Relaxed structures: Zn2STe

In Zn2STe, every Zn atom was replaced by Mg or Hg. Each began in the structure of Zn2STe, and the atoms and the lattice relaxed within its symmetry.

Zn2STe (P3m1), relaxed in LDA (Quantum ESPRESSO):
{"group": "P3m1", "cell": {"a": 4.0, "c": 13.092}, "sites": [["S", "1a", 0, 0, 0.9263], ["S", "1b", "1/3", "2/3", 0.7011], ["Te", "1b", "1/3", "2/3", 0.1726], ["Te", "1c", "2/3", "1/3", 0.4476], ["Zn", "1a", 0, 0, 0.75], ["Zn", "1b", "1/3", "2/3", 0.5269], ["Zn", "1b", "1/3", "2/3", 0.9743], ["Zn", "1c", "2/3", "1/3", 0.2512]]}

Mg2STe (P3m1), relaxed in PBEsol (VASP):
{"group": "P3m1", "cell": {"a": 4.276, "c": 13.912}, "sites": [["Mg", "1a", 0, 0, 0.7519], ["Mg", "1b", "1/3", "2/3", 0.5308], ["Mg", "1b", "1/3", "2/3", 0.9674], ["Mg", "1c", "2/3", "1/3", 0.249], ["S", "1a", 0, 0, 0.9263], ["S", "1b", "1/3", "2/3", 0.7069], ["Te", "1b", "1/3", "2/3", 0.1682], ["Te", "1c", "2/3", "1/3", 0.4495]]}

Mg2STe (P3m1), relaxed in LDA (Quantum ESPRESSO):
{"group": "P3m1", "cell": {"a": 4.232, "c": 13.758}, "sites": [["Mg", "1a", 0, 0, 0.7517], ["Mg", "1b", "1/3", "2/3", 0.5306], ["Mg", "1b", "1/3", "2/3", 0.9674], ["Mg", "1c", "2/3", "1/3", 0.249], ["S", "1a", 0, 0, 0.9266], ["S", "1b", "1/3", "2/3", 0.707], ["Te", "1b", "1/3", "2/3", 0.1682], ["Te", "1c", "2/3", "1/3", 0.4495]]}

Hg2STe (P3m1), relaxed in PBEsol (VASP):
{"group": "P3m1", "cell": {"a": 4.385, "c": 14.363}, "sites": [["Hg", "1a", 0, 0, 0.7486], ["Hg", "1b", "1/3", "2/3", 0.5249], ["Hg", "1b", "1/3", "2/3", 0.9763], ["Hg", "1c", "2/3", "1/3", 0.252], ["S", "1a", 0, 0, 0.9279], ["S", "1b", "1/3", "2/3", 0.701], ["Te", "1b", "1/3", "2/3", 0.1732], ["Te", "1c", "2/3", "1/3", 0.4461]]}

Hg2STe (P3m1), relaxed in LDA (Quantum ESPRESSO):
{"group": "P3m1", "cell": {"a": 4.335, "c": 14.213}, "sites": [["Hg", "1a", 0, 0, 0.7484], ["Hg", "1b", "1/3", "2/3", 0.5268], ["Hg", "1b", "1/3", "2/3", 0.9738], ["Hg", "1c", "2/3", "1/3", 0.2521], ["S", "1a", 0, 0, 0.9283], ["S", "1b", "1/3", "2/3", 0.7023], ["Te", "1b", "1/3", "2/3", 0.172], ["Te", "1c", "2/3", "1/3", 0.4463]]}
